Tb3Fe2Si3 (Cmcm)

The starting structure is Materials Project mp-1208479.

Method
VASP relaxed the atoms and the lattice in PBE, with PBE PAW potentials (Si, Fe_pv, Tb_3), a 520 eV cutoff, Gaussian smearing of 0.1 eV and 7×7×2 k-points along the computed cell's own vectors. The spins are collinear and spin–orbit coupling is left out, so no moment has an orbital part. An atom's moment is the part within a sphere round it, so the atoms' moments needn't add up to the cell's. In a test, such moments on V to Ni lay typically 0.2 to 0.4 μB from measured ordered moments. In a test, a search of spin orders like the one below ended with antiparallel spins for three in four known antiferromagnets, and with parallel ones for seven in eight ferromagnets.

Computing times, on virtual CPUs of a shared server
Method | k-points | Work | Runs | Total CPU time
PBE (VASP) | 7×7×2 | 1 cell of 16 atoms, relaxed | 7 | 5 h
A total includes any relaxation, mostly from another method's geometry, and further runs for band edges, spin states, other properties or references, whose cells and meshes can differ.

The 4f electrons of Tb are frozen in the core, as in Tb³⁺, so no computed moment includes theirs. By Hund's rules the free ion has 9 μB, from spin and orbit together, and a crystal's field can lower that. The PBE formation energy is against the pure elements, each relaxed by the same method, and has no fitted corrections. In a test on known compounds, such values lay typically 0.05 eV per atom from measured enthalpies, and over 0.18 in one case of ten. It doesn't show whether the crystal is stable against other compounds.

Structure
The crystal is orthorhombic (Cmcm). Its 16-atom cell in JSON:
{"lattice_angstrom": [[2.0479, -5.2966, 0.0], [2.0479, 5.2966, 0.0], [0.0, 0.0, 13.6599]], "species": ["Si", "Si", "Si", "Si", "Si", "Si", "Fe", "Fe", "Fe", "Fe", "Tb", "Tb", "Tb", "Tb", "Tb", "Tb"], "fractional": [[0.3228, 0.6772, 0.25], [0.6772, 0.3228, 0.75], [0.6264, 0.3736, 0.0398], [0.3736, 0.6264, 0.9602], [0.3736, 0.6264, 0.5398], [0.6264, 0.3736, 0.4602], [0.7844, 0.2156, 0.58], [0.2156, 0.7844, 0.42], [0.2156, 0.7844, 0.08], [0.7844, 0.2156, 0.92], [0.6344, 0.3656, 0.25], [0.3656, 0.6344, 0.75], [0.9193, 0.0807, 0.1121], [0.0807, 0.9193, 0.8879], [0.0807, 0.9193, 0.6121], [0.9193, 0.0807, 0.3879]]}

Spin moments in μB, without the 4f electrons of Tb, in the same order of atoms:
PBE: 0.00 0.00 0.00 0.00 0.00 0.00 0.78 −0.77 0.78 −0.77 0.00 0.00 −0.02 0.02 −0.02 0.02

Results
Net spin moment of the 16-atom cell, without the 4f electrons of Tb: PBE gives 0.00 μB
Formation energy: PBE gives −0.646 eV/atom
Volume: PBE gives 18.52 Å³ per atom

In PBE the state given has antiparallel spins that cancel, and no gap or one of under 0.1 eV. Its spins started with sizes of 3 μB on Fe. The crystal was first relaxed from a start with parallel spins, and two other patterns of signs were then tried at that geometry. The lower lay 2 meV per atom of Fe below the first state, so it was relaxed in its turn and is the one given. The first had no atom with a moment of 0.1 μB or more, with a net moment of 0.00 μB for this cell. So small a difference leaves the true order open. The relaxation kept the symmetry of the atoms and their starting spins. Any distortions of under 0.02 Å were then averaged out.